Computed properties of MgCd2Zn2Te5 (Imm2)

The starting structure is that of CdTe (F-43m), with 2/5 of the Cd replaced by Zn and 1/5 of the Cd replaced by Mg in one ordered arrangement.

We optimised the atoms and lattice with plane-wave PBEsol in Quantum ESPRESSO, keeping the symmetry. We then ran r2SCAN (VASP) on the result. For comparison we relaxed it with the machine-learned potential SevenNet-l3i5.

Computing times, on virtual CPUs of a shared server
Method | k-points | One run
PBEsol (Quantum ESPRESSO) | 6×6×6 | 6.2 min on 8 CPUs
r2SCAN (VASP) | 6×6×6 | not given
SevenNet-l3i5 | n/a | under 1 s on 1 CPU
One run is the wall time to compute the 10-atom cell from scratch, at fixed geometry with those k-points, plus any analysis of its bands, orbitals and charges, which differs between methods.

Spin-orbit coupling is left out of the properties listed below, though the crystal holds Te.

Orthorhombic, Imm2 (No. 44), with a = 4.448 Å, b = 4.454 Å, c = 31.757 Å
Mg 2a (0, 0, 0.2028)
Zn 2a (0, 0, 0.9987), 2a (0, 0, 0.8009)
Cd 2a (0, 0, 0.3998), 2a (0, 0, 0.5976)
Te 2b (0, 1/2, 0.3465), 2b (1/2, 0, 0.2551), 2b (0, 1/2, 0.1511), 2b (1/2, 0, 0.0443), 2b (1/2, 0, 0.4533)

Mg has 4 Te at 2.77 to 2.78 Å; Zn has 4 Te at 2.65 to 2.66 Å; Cd has 4 Te at 2.80 Å.

At 0 K, PBEsol in the program VASP finds no imaginary vibration at the zone centre.

Band gap (eV): PBEsol gives 1.06, r2SCAN gives 1.68
Formation energy (eV/atom): PBEsol gives −0.455, SevenNet-l3i5 gives −0.551
Volume per atom (Å³): PBEsol gives 31.46, SevenNet-l3i5 gives 33.20
Bulk modulus (GPa): SevenNet-l3i5 gives 38
Shear modulus (GPa): SevenNet-l3i5 gives 15
Debye temperature from elasticity (K): SevenNet-l3i5 gives 176
Highest TO phonon at Γ (cm⁻¹): SevenNet-l3i5 gives 247

In PBEsol the gap is direct; the valence edge is mainly Te p; the conduction edge is mainly Zn s, Te s and Cd s.